Relaxed structures: SrI2

Films of SrI2 with (001) faces were cut to different thicknesses. Each has the bulk's composition, and bare surfaces. The in-plane lattice was held at the bulk's, and all atoms relaxed.

SrI2 (Pnma), relaxed in PBE (GPAW):
{"group": "Pnma", "cell": {"a": 12.572, "b": 5.035, "c": 8.513}, "sites": [["I", "4c", 0.1072, 0.75, 0.8744], ["I", "4c", 0.1262, 0.75, 0.3764], ["Sr", "4c", 0.169, 0.25, 0.1281]]}

The (001) surface of SrI2 (Pnma), 4.3 Å film, relaxed in PBE (GPAW):
6
Lattice="12.5724 0 0 0 5.0353 0 0 0 15.1486" pbc="T T F"
I 4.445 1.259 4.726
Sr 4.45 3.776 6.61
I 1.309 3.776 7.58
I 7.595 3.776 7.568
Sr 10.736 3.776 8.538
I 10.732 1.259 10.423

The (001) surface of SrI2 (Pnma), 8.5 Å film, relaxed in PBE (GPAW):
12
Lattice="12.5724 0 0 0 5.0353 0 0 0 19.4058" pbc="T T F"
I 11.637 3.776 5.151
I 4.678 1.259 5.973
Sr 4.709 3.776 7.883
Sr 10.984 3.776 8.019
I 7.83 3.776 9.003
I 1.589 3.776 9.164
I 10.984 1.259 10.241
I 4.742 1.259 10.403
Sr 1.588 1.259 11.386
Sr 7.864 1.259 11.522
I 7.894 3.776 13.432
I 0.935 1.259 14.255

The (001) surface of SrI2 (Pnma), 12.8 Å film, relaxed in PBE (GPAW):
18
Lattice="12.5724 0 0 0 5.0353 0 0 0 23.6629" pbc="T T F"
I 4.953 1.259 4.518
Sr 4.25 3.776 6.387
I 0.984 3.776 6.453
I 8.353 3.776 8.073
I 4.504 1.259 8.727
Sr 11.632 3.776 8.914
Sr 7.408 1.259 10.172
I 10.73 1.259 10.701
I 1.393 3.776 11.302
I 7.679 3.776 12.36
I 4.444 1.259 12.962
Sr 1.122 1.259 13.491
Sr 5.346 3.776 14.749
I 10.79 1.259 14.936
I 2.067 3.776 15.59
I 7.271 3.776 17.21
Sr 10.536 3.776 17.276
I 11.239 1.259 19.145

The (001) surface of SrI2 (Pnma), 17.0 Å film, relaxed in PBE (GPAW):
24
Lattice="12.5724 0 0 0 5.0353 0 0 0 27.9201" pbc="T T F"
I 1.197 3.776 6.076
I 4.892 1.259 6.304
Sr 10.996 3.776 7.409
Sr 3.977 3.776 8.099
I 7.88 3.776 8.548
I 11.216 1.259 9.25
I 4.89 1.259 10.517
I 1.606 3.776 10.586
Sr 8.226 1.259 10.894
Sr 2.187 1.259 12.711
I 7.793 3.776 12.987
I 11.139 1.259 13.107
I 1.434 3.776 14.813
I 4.779 1.259 14.933
Sr 10.386 3.776 15.209
Sr 4.346 3.776 17.026
I 10.967 1.259 17.334
I 7.683 3.776 17.403
I 1.356 3.776 18.67
I 4.692 1.259 19.373
Sr 8.595 1.259 19.821
Sr 1.576 1.259 20.511
I 7.681 3.776 21.616
I 11.375 1.259 21.844
